Relaxed structures: Mg2Si

One point defect at a time was put into Mg2Si: Mg vacancy; Si-on-Mg antisite; Si vacancy. The perfect cell has 24 atoms. Its lattice was held, and the atoms relaxed.

A neutral Si-on-Mg antisite in Mg2Si (Fm-3m), 24-atom cell, spin-polarized, relaxed in r2SCAN (VASP):
{"group": "F-43m", "cell": {"a": 12.656}, "sites": [["Mg", "4b", 0, 0, 0.5], ["Mg", "4c", 0.25, 0.25, 0.25], ["Mg", "4d", 0.25, 0.25, 0.75], ["Mg", "24f", 0, 0, 0.2506], ["Mg", "24g", 0.0005, 0.25, 0.75], ["Si", "4a", 0, 0, 0], ["Si", "16e", 0.1204, 0.1204, 0.1204], ["Si", "16e", 0.125, 0.125, 0.625]]}

A neutral Si vacancy in Mg2Si (Fm-3m), 24-atom cell, spin-polarized, relaxed in r2SCAN (VASP):
{"group": "Fm-3m", "cell": {"a": 12.656}, "sites": [["Mg", "32f", 0.1236, 0.1236, 0.1236], ["Mg", "32f", 0.1252, 0.1252, 0.3748], ["Si", "4b", 0, 0, 0.5], ["Si", "24d", 0, 0.25, 0.25]]}
